Computed properties of AgBiS (Pnma)

The starting structure is that of CuAsS (Pnma), with As replaced by Bi and Cu replaced by Ag.

How was it computed?
GPAW relaxed the cell in PBE, with GPAW's PBE PAW data sets, plane waves to 500 eV, Gaussian smearing of 0.02 eV. A copy was also relaxed with the machine-learned potential PET-OMat-S.

Computing times, on virtual CPUs of a shared server
Method | k-points | One run
PBE (GPAW) | 2×6×4 | 2 min on 6 CPUs
PET-OMat-S | n/a | under 1 s on 1 CPU
One run is the wall time to compute the 12-atom cell from scratch, at fixed geometry with those k-points, plus any analysis of its bands, orbitals and charges, which differs between methods.

The formation energy's elemental references include the S8 molecule.

Where are the atoms?
The crystal is orthorhombic, Pnma (No. 62), with a = 12.520 Å, b = 4.401 Å, c = 6.365 Å. Its sites are S 4c (0.1726, 1/4, 0.187); Ag 4c (0.3008, 1/4, 0.498); Bi 4c (0.4797, 1/4, 0.164).

What does the calculation predict?
Property | Method and value
Formation energy (eV/atom) | PBE gives −0.071, PET-OMat-S gives −0.069
Volume per atom (Å³) | PBE gives 29.22, PET-OMat-S gives 29.02
Bulk modulus (GPa) | PET-OMat-S gives 33

It has no band gap in PBE.

What is known of its stability?
At 0 K, PET-OMat-S finds no imaginary vibration in a supercell of 48 atoms.